Relaxed structures: CuBSeS

In CuBSeS, every B atom was replaced by Al, Ga, In or Tl. Each began in the structure of CuBSeS, and the atoms and the lattice relaxed within its symmetry.

CuBSeS (P-4), relaxed in r2SCAN (VASP):
{"group": "P-4", "cell": {"a": 5.141, "c": 9.347}, "sites": [["B", "1b", 0, 0, 0.5], ["B", "1c", 0.5, 0.5, 0], ["B", "2g", 0, 0.5, 0.7337], ["Cu", "1a", 0, 0, 0], ["Cu", "1d", 0.5, 0.5, 0.5], ["Cu", "2g", 0, 0.5, 0.2714], ["S", "4h", 0.1925, 0.2511, 0.6172], ["Se", "4h", 0.2513, 0.707, 0.8671]]}

CuBSeS (P-4), relaxed in PBEsol (VASP):
{"group": "P-4", "cell": {"a": 5.098, "c": 9.326}, "sites": [["B", "1b", 0, 0, 0.5], ["B", "1c", 0.5, 0.5, 0], ["B", "2g", 0, 0.5, 0.7334], ["Cu", "1a", 0, 0, 0], ["Cu", "1d", 0.5, 0.5, 0.5], ["Cu", "2g", 0, 0.5, 0.2723], ["S", "4h", 0.1941, 0.251, 0.617], ["Se", "4h", 0.2514, 0.7083, 0.8669]]}

CuAlSeS (P-4), relaxed in PBEsol (VASP):
{"group": "P-4", "cell": {"a": 5.407, "c": 10.749}, "sites": [["Al", "1b", 0, 0, 0.5], ["Al", "1c", 0.5, 0.5, 0], ["Al", "2g", 0, 0.5, 0.7385], ["Cu", "1a", 0, 0, 0], ["Cu", "1d", 0.5, 0.5, 0.5], ["Cu", "2g", 0, 0.5, 0.2736], ["S", "4h", 0.2437, 0.2526, 0.6173], ["Se", "4h", 0.2434, 0.2534, 0.1328]]}

CuGaSeS (P-4), relaxed in r2SCAN (VASP):
{"group": "P-4", "cell": {"a": 5.465, "c": 10.807}, "sites": [["Cu", "1a", 0, 0, 0], ["Cu", "1d", 0.5, 0.5, 0.5], ["Cu", "2g", 0, 0.5, 0.2725], ["Ga", "1b", 0, 0, 0.5], ["Ga", "1c", 0.5, 0.5, 0], ["Ga", "2g", 0, 0.5, 0.7398], ["S", "4h", 0.2459, 0.2522, 0.6178], ["Se", "4h", 0.2422, 0.253, 0.1322]]}

CuGaSeS (P-4), relaxed in PBEsol (VASP):
{"group": "P-4", "cell": {"a": 5.426, "c": 10.789}, "sites": [["Cu", "1a", 0, 0, 0], ["Cu", "1d", 0.5, 0.5, 0.5], ["Cu", "2g", 0, 0.5, 0.2733], ["Ga", "1b", 0, 0, 0.5], ["Ga", "1c", 0.5, 0.5, 0], ["Ga", "2g", 0, 0.5, 0.7399], ["S", "4h", 0.2497, 0.2527, 0.6175], ["Se", "4h", 0.2377, 0.2536, 0.1325]]}

CuInSeS (P-4), relaxed in r2SCAN (VASP):
{"group": "P-4", "cell": {"a": 5.662, "c": 11.399}, "sites": [["Cu", "1a", 0, 0, 0], ["Cu", "1d", 0.5, 0.5, 0.5], ["Cu", "2g", 0, 0.5, 0.2734], ["In", "1b", 0, 0, 0.5], ["In", "1c", 0.5, 0.5, 0], ["In", "2g", 0, 0.5, 0.7416], ["S", "4h", 0.2533, 0.7266, 0.3821], ["Se", "4h", 0.2153, 0.254, 0.132]]}

CuInSeS (P-4), relaxed in PBEsol (VASP):
{"group": "P-4", "cell": {"a": 5.623, "c": 11.334}, "sites": [["Cu", "1a", 0, 0, 0], ["Cu", "1d", 0.5, 0.5, 0.5], ["Cu", "2g", 0, 0.5, 0.2735], ["In", "1b", 0, 0, 0.5], ["In", "1c", 0.5, 0.5, 0], ["In", "2g", 0, 0.5, 0.7417], ["S", "4h", 0.2537, 0.7226, 0.3823], ["Se", "4h", 0.2107, 0.2545, 0.1322]]}

CuTlSeS (P-4), relaxed in PBEsol (VASP):
{"group": "P-4", "cell": {"a": 5.71, "c": 11.493}, "sites": [["Cu", "1a", 0, 0, 0], ["Cu", "1d", 0.5, 0.5, 0.5], ["Cu", "2g", 0, 0.5, 0.273], ["S", "4h", 0.2538, 0.706, 0.3821], ["Se", "4h", 0.1957, 0.2549, 0.1319], ["Tl", "1b", 0, 0, 0.5], ["Tl", "1c", 0.5, 0.5, 0], ["Tl", "2g", 0, 0.5, 0.7428]]}
